Relaxed structures: Na3CrO4

Films of Na3CrO4 with (100) faces were cut to different thicknesses. Each has the bulk's composition, and bare surfaces. Indices refer to the conventional cell of the ordered crystal (I-42m). The in-plane lattice was held at the bulk's, and all atoms relaxed.

The (100) surface of Na3CrO4 (I-42m), 5.0 Å film, spin-polarized, relaxed in r2SCAN:
16
Lattice="9.0986 0 0 0 5.0578 0 0 0 17.4956" pbc="T T F"
Na 4.549 2.529 6.859
O 7.683 2.105 7.105
O 1.415 2.953 7.105
Cr 0 2.529 7.903
Na 7.164 0.123 8.006
Na 1.934 4.935 8.006
O 5.042 1.216 8.484
O 4.057 3.841 8.484
O 0.493 1.312 9.012
O 8.606 3.745 9.012
Na 2.615 2.406 9.489
Na 6.484 2.652 9.489
Cr 4.549 0 9.592
O 3.134 0.424 10.39
O 5.965 4.634 10.39
Na 0 0 10.637

The (100) surface of Na3CrO4 (I-42m), 5.0 Å film, spin-polarized, relaxed in PBEsol:
16
Lattice="9.3202 0 0 0 5.018 0 0 0 17.4956" pbc="T T F"
Na 4.66 2.509 6.922
O 8.036 1.932 7.074
O 1.284 3.086 7.074
Na 2.015 0.013 7.804
Na 7.305 5.005 7.804
Cr 0 2.509 7.963
O 5.347 1.14 8.44
O 3.973 3.878 8.44
O 0.687 1.369 9.056
O 8.633 3.649 9.056
Cr 4.66 0 9.532
Na 2.645 2.522 9.692
Na 6.676 2.496 9.692
O 3.376 0.577 10.422
O 5.944 4.441 10.422
Na 0 0 10.573

The (100) surface of Na3CrO4 (I-42m), 7.5 Å film, spin-polarized, relaxed in r2SCAN:
24
Lattice="9.0986 0 0 0 5.0578 0 0 0 20.0042" pbc="T T F"
O 7.886 1.878 6.499
O 1.212 3.18 6.499
Cr 0 2.529 7.395
Na 7.077 0.109 7.493
Na 2.022 4.949 7.493
Na 4.549 2.529 7.871
O 0.718 1.397 8.444
O 8.38 3.661 8.444
O 5.604 0.975 8.958
O 3.495 4.082 8.958
Na 0 0 10.002
Cr 4.549 0 10.002
Na 2.077 2.529 10.002
Na 7.021 2.529 10.002
O 3.495 0.975 11.047
O 5.604 4.082 11.047
O 8.38 1.397 11.56
O 0.718 3.661 11.56
Na 4.549 2.529 12.134
Na 2.022 0.109 12.511
Na 7.077 4.949 12.511
Cr 0 2.529 12.609
O 1.212 1.878 13.505
O 7.886 3.18 13.505

The (100) surface of Na3CrO4 (I-42m), 7.5 Å film, spin-polarized, relaxed in PBEsol:
24
Lattice="9.3202 0 0 0 5.018 0 0 0 20.0042" pbc="T T F"
O 8.186 1.761 6.55
O 1.134 3.257 6.55
Na 7.203 0.058 7.474
Cr 0 2.509 7.474
Na 2.117 4.96 7.474
Na 4.66 2.509 7.825
O 0.828 1.426 8.495
O 8.492 3.592 8.495
O 5.694 0.946 8.945
O 3.626 4.072 8.945
Na 0 0 10.002
Cr 4.66 0 10.002
Na 2.218 2.509 10.002
Na 7.103 2.509 10.002
O 3.626 0.946 11.059
O 5.694 4.072 11.059
O 8.492 1.426 11.509
O 0.828 3.592 11.509
Na 4.66 2.509 12.179
Na 2.117 0.058 12.53
Cr 0 2.509 12.53
Na 7.203 4.96 12.53
O 1.134 1.761 13.454
O 8.186 3.257 13.454

The (100) surface of Na3CrO4 (I-42m), 10.0 Å film, spin-polarized, relaxed in r2SCAN:
32
Lattice="9.0986 0 0 0 5.0578 0 0 0 22.5128" pbc="T T F"
O 7.697 2.214 6.752
O 1.401 2.844 6.752
Na 7.348 0.146 7.629
Cr 0 2.529 7.585
Na 4.549 2.529 7.596
Na 1.75 4.912 7.629
O 0.349 1.271 8.676
O 8.75 3.787 8.676
O 5.574 0.967 8.772
O 3.525 4.09 8.772
Cr 4.549 0 9.772
Na 7.082 2.475 9.891
Na 2.017 2.582 9.891
Na 0 0 10.506
O 3.5 0.967 10.733
O 5.599 4.091 10.733
O 8.049 1.562 11.78
O 1.05 3.496 11.78
Na 4.549 2.529 12.007
Na 2.532 0.054 12.621
Na 6.566 5.004 12.621
Cr 0 2.529 12.741
O 1.025 1.562 13.741
O 8.074 3.496 13.741
O 4.898 1.258 13.837
O 4.201 3.8 13.837
Na 0 0 14.917
Cr 4.549 0 14.928
Na 2.799 2.383 14.883
Na 6.3 2.675 14.883
O 3.148 0.315 15.761
O 5.951 4.743 15.761

The (100) surface of Na3CrO4 (I-42m), 10.0 Å film, spin-polarized, relaxed in PBEsol:
32
Lattice="9.3202 0 0 0 5.018 0 0 0 22.5128" pbc="T T F"
O 8.005 2.061 6.724
O 1.316 2.957 6.724
Na 7.439 0.089 7.56
Cr 0 2.509 7.632
Na 1.881 4.929 7.56
Na 4.66 2.509 7.676
O 0.526 1.289 8.679
O 8.794 3.729 8.679
O 5.711 0.939 8.771
O 3.609 4.079 8.771
Cr 4.66 0 9.785
Na 7.177 2.446 9.945
Na 2.143 2.572 9.945
Na 0 0 10.442
O 3.637 0.987 10.758
O 5.683 4.031 10.758
O 8.297 1.522 11.755
O 1.023 3.496 11.755
Na 4.66 2.509 12.071
Na 2.517 0.063 12.567
Na 6.803 4.955 12.567
Cr 0 2.509 12.727
O 1.051 1.57 13.742
O 8.269 3.448 13.742
O 5.186 1.22 13.834
O 4.134 3.798 13.834
Na 0 0 14.837
Cr 4.66 0 14.881
Na 2.779 2.42 14.953
Na 6.541 2.598 14.953
O 3.345 0.448 15.789
O 5.976 4.57 15.789

The (100) surface of Na3CrO4 (I-42m), 12.5 Å film, spin-polarized, relaxed in r2SCAN:
40
Lattice="9.0986 0 0 0 5.0578 0 0 0 25.0214" pbc="T T F"
O 7.793 2.061 6.638
O 1.306 2.997 6.638
Na 7.231 0.115 7.511
Cr 0 2.529 7.544
Na 1.868 4.943 7.511
Na 4.549 2.529 7.729
O 0.571 1.322 8.585
O 8.528 3.736 8.585
O 5.595 0.931 8.838
O 3.503 4.127 8.838
Cr 4.549 0 9.88
Na 2.169 2.55 9.918
Na 6.929 2.508 9.918
Na 0 0 10.29
O 3.647 1.082 10.866
O 5.451 3.976 10.866
O 8.081 1.522 11.59
O 1.018 3.536 11.59
Na 2.472 0 12.511
Na 6.626 0 12.511
Cr 0 2.529 12.511
Na 4.549 2.529 12.511
O 1.018 1.522 13.431
O 8.081 3.536 13.431
O 5.451 1.082 14.155
O 3.647 3.976 14.155
Na 0 0 14.731
Cr 4.549 0 15.142
Na 2.169 2.508 15.104
Na 6.929 2.55 15.104
O 3.503 0.931 16.184
O 5.595 4.127 16.184
O 8.528 1.322 16.436
O 0.571 3.736 16.436
Na 4.549 2.529 17.292
Na 1.868 0.115 17.51
Cr 0 2.529 17.478
Na 7.231 4.943 17.51
O 1.306 2.061 18.383
O 7.793 2.997 18.383

The (100) surface of Na3CrO4 (I-42m), 12.5 Å film, spin-polarized, relaxed in PBEsol:
40
Lattice="9.3202 0 0 0 5.018 0 0 0 25.0214" pbc="T T F"
O 8.107 1.895 6.639
O 1.213 3.123 6.639
Na 7.317 0.042 7.466
Na 2.003 4.976 7.466
Cr 0 2.509 7.576
Na 4.66 2.509 7.812
O 0.713 1.36 8.595
O 8.607 3.658 8.595
O 5.725 0.888 8.847
O 3.595 4.13 8.847
Cr 4.66 0 9.906
Na 2.266 2.54 9.954
Na 7.054 2.478 9.954
Na 0 0 10.235
O 3.742 1.058 10.896
O 5.578 3.96 10.896
O 8.311 1.516 11.559
O 1.009 3.502 11.559
Na 2.467 0 12.511
Na 6.853 0 12.511
Cr 0 2.509 12.511
Na 4.66 2.509 12.511
O 1.009 1.516 13.462
O 8.311 3.502 13.462
O 5.578 1.058 14.125
O 3.742 3.96 14.125
Na 0 0 14.786
Cr 4.66 0 15.116
Na 2.266 2.478 15.067
Na 7.054 2.54 15.067
O 3.595 0.888 16.174
O 5.725 4.13 16.174
O 8.607 1.36 16.427
O 0.713 3.658 16.427
Na 4.66 2.509 17.209
Cr 0 2.509 17.445
Na 2.003 0.042 17.555
Na 7.317 4.976 17.555
O 1.213 1.895 18.383
O 8.107 3.123 18.383
